Relaxed structures: Hf2Pd

Biaxial strain was applied to Hf2Pd in the (001) plane. Positive strain is tensile. The atoms and the rest of the lattice relaxed, so that the only stress is the imposed one.

Hf2Pd (I4/mmm), relaxed in revPBE (GPAW):
{"group": "I4/mmm", "cell": {"a": 3.308, "c": 10.941}, "sites": [["Hf", "4e", 0, 0, 0.3418], ["Pd", "2a", 0, 0, 0]]}

Hf2Pd (I4/mmm), -1% biaxial strain in the (001) plane, relaxed in PBEsol (our DFT code):
{"group": "I4/mmm", "cell": {"a": 3.226, "c": 10.784}, "sites": [["Hf", "4e", 0, 0, 0.3422], ["Pd", "2a", 0, 0, 0]]}

Hf2Pd (I4/mmm), -1% biaxial strain in the (001) plane, relaxed in r2SCAN (our DFT code):
{"group": "I4/mmm", "cell": {"a": 3.242, "c": 10.94}, "sites": [["Hf", "4e", 0, 0, 0.3421], ["Pd", "2a", 0, 0, 0]]}

Hf2Pd (I4/mmm), -1% biaxial strain in the (001) plane, relaxed in PBE (CP2K):
{"group": "I4/mmm", "cell": {"a": 3.261, "c": 10.988}, "sites": [["Hf", "4e", 0, 0, 0.3421], ["Pd", "2a", 0, 0, 0]]}

Hf2Pd (I4/mmm), -0.5% biaxial strain in the (001) plane, relaxed in PBEsol (our DFT code):
{"group": "I4/mmm", "cell": {"a": 3.243, "c": 10.706}, "sites": [["Hf", "4e", 0, 0, 0.3422], ["Pd", "2a", 0, 0, 0]]}

Hf2Pd (I4/mmm), -0.5% biaxial strain in the (001) plane, relaxed in r2SCAN (our DFT code):
{"group": "I4/mmm", "cell": {"a": 3.258, "c": 10.854}, "sites": [["Hf", "4e", 0, 0, 0.3421], ["Pd", "2a", 0, 0, 0]]}

Hf2Pd (I4/mmm), -0.5% biaxial strain in the (001) plane, relaxed in PBE (CP2K):
{"group": "I4/mmm", "cell": {"a": 3.278, "c": 10.905}, "sites": [["Hf", "4e", 0, 0, 0.3421], ["Pd", "2a", 0, 0, 0]]}

Hf2Pd (I4/mmm), +0.5% biaxial strain in the (001) plane, relaxed in PBEsol (our DFT code):
{"group": "I4/mmm", "cell": {"a": 3.275, "c": 10.563}, "sites": [["Hf", "4e", 0, 0, 0.3421], ["Pd", "2a", 0, 0, 0]]}

Hf2Pd (I4/mmm), +0.5% biaxial strain in the (001) plane, relaxed in r2SCAN (our DFT code):
{"group": "I4/mmm", "cell": {"a": 3.291, "c": 10.713}, "sites": [["Hf", "4e", 0, 0, 0.3421], ["Pd", "2a", 0, 0, 0]]}

Hf2Pd (I4/mmm), +0.5% biaxial strain in the (001) plane, relaxed in PBE (CP2K):
{"group": "I4/mmm", "cell": {"a": 3.311, "c": 10.76}, "sites": [["Hf", "4e", 0, 0, 0.3421], ["Pd", "2a", 0, 0, 0]]}

Hf2Pd (I4/mmm), +1% biaxial strain in the (001) plane, relaxed in PBEsol (our DFT code):
{"group": "I4/mmm", "cell": {"a": 3.292, "c": 10.495}, "sites": [["Hf", "4e", 0, 0, 0.3421], ["Pd", "2a", 0, 0, 0]]}

Hf2Pd (I4/mmm), +1% biaxial strain in the (001) plane, relaxed in revPBE (GPAW):
{"group": "I4/mmm", "cell": {"a": 3.341, "c": 10.797}, "sites": [["Hf", "4e", 0, 0, 0.3418], ["Pd", "2a", 0, 0, 0]]}

Hf2Pd (I4/mmm), +1% biaxial strain in the (001) plane, relaxed in r2SCAN (our DFT code):
{"group": "I4/mmm", "cell": {"a": 3.308, "c": 10.648}, "sites": [["Hf", "4e", 0, 0, 0.342], ["Pd", "2a", 0, 0, 0]]}

Hf2Pd (I4/mmm), +1% biaxial strain in the (001) plane, relaxed in PBE (CP2K):
{"group": "I4/mmm", "cell": {"a": 3.327, "c": 10.693}, "sites": [["Hf", "4e", 0, 0, 0.342], ["Pd", "2a", 0, 0, 0]]}

Hf2Pd (I4/mmm), +1% biaxial strain in the (001) plane, other dimensions held, relaxed in PBEsol (our DFT code):
{"group": "I4/mmm", "cell": {"a": 3.292, "c": 10.633}, "sites": [["Hf", "4e", 0, 0, 0.3422], ["Pd", "2a", 0, 0, 0]]}

Hf2Pd (I4/mmm), +1% biaxial strain in the (001) plane, other dimensions held, relaxed in r2SCAN (our DFT code):
{"group": "I4/mmm", "cell": {"a": 3.308, "c": 10.781}, "sites": [["Hf", "4e", 0, 0, 0.3421], ["Pd", "2a", 0, 0, 0]]}

Hf2Pd (I4/mmm), +1% biaxial strain in the (001) plane, other dimensions held, relaxed in PBE (CP2K):
{"group": "I4/mmm", "cell": {"a": 3.327, "c": 10.831}, "sites": [["Hf", "4e", 0, 0, 0.3421], ["Pd", "2a", 0, 0, 0]]}
